Computed properties of MoAlN2 (P4/mmm)

MoAlN2 was built from ZrVN2 (P4/mmm; itself made from ZrN by substitution) by replacing Zr by Mo, then replacing V by Al.

PBEsol: plane-wave DFT (VASP), gave the structure
PET-OMAD-S: machine-learned potential, relaxed for itself

Computing times, on virtual CPUs of a shared server
Method | k-points | One run
PBEsol (VASP) | 12×12×8 | 41 s on 1 CPU
r2SCAN+rVV10 (VASP) | 12×12×8 | 1.8 min on 1 CPU
PET-OMAD-S | n/a | under 1 s on 1 CPU
One run is the wall time to compute the 4-atom cell from scratch, at fixed geometry with those k-points, plus any analysis of its bands, orbitals and charges, which differs between methods.

A machine-learned potential finds that this structure, once disturbed, distorts and gains at least 52 meV per atom. The density of states is a broadened average over interpolated bands, and can be 20% or more from the value at the Fermi level itself. The Fermi velocity is from interpolated bands, which at times puts it 10 to 20% too low.

data_MoAlN2
_symmetry_space_group_name_H-M 'P4/mmm'
_symmetry_Int_Tables_number 123
_cell_length_a 2.94
_cell_length_b 2.94
_cell_length_c 4.336
_cell_angle_alpha 90
_cell_angle_beta 90
_cell_angle_gamma 90
loop_
_atom_site_label
_atom_site_fract_x
_atom_site_fract_y
_atom_site_fract_z
N1 0 0 0
N2 0.5 0.5 0.5
Al1 0.5 0.5 0
Mo1 0 0 0.5

Formation energy (eV/atom): PBEsol gives −0.632, PET-OMAD-S gives −0.627
Volume per atom (Å³): PBEsol gives 9.37, PET-OMAD-S gives 9.32
Bulk modulus (GPa): PET-OMAD-S gives 313
Density of states at E_F (states/eV per atom): PBEsol gives 0.47
Highest phonon at Γ (cm⁻¹): PBEsol gives 553, PET-OMAD-S gives 567
Mean Fermi velocity (10⁵ m/s): PBEsol gives 5.8

It has no band gap in PBEsol, and the states at the Fermi level are mainly Mo d. Local-orbital PBE in the program CP2K disagrees on the formation energy, giving −0.462 eV/atom.

At 0 K, PBEsol finds no imaginary vibration at the zone centre, though PET-OMAD-S finds it unstable, with imaginary vibration in a supercell of 32 atoms (down to 326i cm⁻¹).